Relaxed structures: Ni3Au3Sn2

Biaxial strain was applied to Ni3Au3Sn2 in the (10-10) plane. Positive strain is tensile. Indices refer to the conventional cell of the ordered crystal (R-3m). The atoms and the rest of the lattice relaxed, so that the only stress is the imposed one.

Ni3Au3Sn2 (R-3m), +1% biaxial strain in the (10-10) plane, relaxed in r2SCAN:
{"group": "C2/m", "cell": {"a": 7.363, "b": 4.359, "c": 8.449, "beta": 105.84}, "sites": [["Au", "2a", 0, 0, 0], ["Au", "4i", 0.1043, 0.5, 0.8362], ["Ni", "2d", 0, 0.5, 0.5], ["Ni", "4i", 0.1173, 0, 0.3266], ["Sn", "4i", 0.2119, 0, 0.6492]]}

Ni3Au3Sn2 (R-3m), +1% biaxial strain in the (10-10) plane, relaxed in PBEsol:
{"group": "C2/m", "cell": {"a": 7.344, "b": 4.352, "c": 8.28, "beta": 106.03}, "sites": [["Au", "2a", 0, 0, 0], ["Au", "4i", 0.1065, 0.5, 0.8408], ["Ni", "2d", 0, 0.5, 0.5], ["Ni", "4i", 0.1188, 0, 0.3305], ["Sn", "4i", 0.2144, 0, 0.6569]]}

Ni3Au3Sn2 (R-3m), +2% biaxial strain in the (10-10) plane, relaxed in r2SCAN:
{"group": "C2/m", "cell": {"a": 7.27, "b": 4.403, "c": 8.488, "beta": 104.81}, "sites": [["Au", "2a", 0, 0, 0], ["Au", "4i", 0.0971, 0.5, 0.8362], ["Ni", "2d", 0, 0.5, 0.5], ["Ni", "4i", 0.1232, 0, 0.325], ["Sn", "4i", 0.208, 0, 0.6467]]}

Ni3Au3Sn2 (R-3m), +2% biaxial strain in the (10-10) plane, relaxed in PBEsol:
{"group": "C2/m", "cell": {"a": 7.249, "b": 4.395, "c": 8.311, "beta": 104.83}, "sites": [["Au", "2a", 0, 0, 0], ["Au", "4i", 0.0996, 0.5, 0.8405], ["Ni", "2d", 0, 0.5, 0.5], ["Ni", "4i", 0.1247, 0, 0.3283], ["Sn", "4i", 0.2101, 0, 0.6538]]}

Ni3Au3Sn2 (R-3m), +3% biaxial strain in the (10-10) plane, relaxed in r2SCAN:
{"group": "C2/m", "cell": {"a": 7.19, "b": 4.446, "c": 8.544, "beta": 104.15}, "sites": [["Au", "2a", 0, 0, 0], ["Au", "4i", 0.0916, 0.5, 0.8366], ["Ni", "2d", 0, 0.5, 0.5], ["Ni", "4i", 0.1273, 0, 0.3236], ["Sn", "4i", 0.2055, 0, 0.6444]]}

Ni3Au3Sn2 (R-3m), +3% biaxial strain in the (10-10) plane, relaxed in PBEsol:
{"group": "C2/m", "cell": {"a": 7.169, "b": 4.438, "c": 8.364, "beta": 104.12}, "sites": [["Au", "2a", 0, 0, 0], ["Au", "4i", 0.0941, 0.5, 0.8405], ["Ni", "2d", 0, 0.5, 0.5], ["Ni", "4i", 0.1291, 0, 0.3266], ["Sn", "4i", 0.2073, 0, 0.6513]]}

Ni3Au3Sn2 (R-3m), +3% biaxial strain in the (10-10) plane, other dimensions held, relaxed in r2SCAN:
{"group": "C2/m", "cell": {"a": 7.476, "b": 4.446, "c": 8.656, "beta": 106.73}, "sites": [["Au", "2a", 0, 0, 0], ["Au", "4i", 0.1009, 0.5, 0.8303], ["Ni", "2d", 0, 0.5, 0.5], ["Ni", "4i", 0.1172, 0, 0.3237], ["Sn", "4i", 0.2101, 0, 0.6449]]}

Ni3Au3Sn2 (R-3m), +3% biaxial strain in the (10-10) plane, other dimensions held, relaxed in PBEsol:
{"group": "C2/m", "cell": {"a": 7.463, "b": 4.438, "c": 8.49, "beta": 107.04}, "sites": [["Au", "2a", 0, 0, 0], ["Au", "4i", 0.103, 0.5, 0.8355], ["Ni", "2d", 0, 0.5, 0.5], ["Ni", "4i", 0.1193, 0, 0.3269], ["Sn", "4i", 0.2117, 0, 0.6521]]}
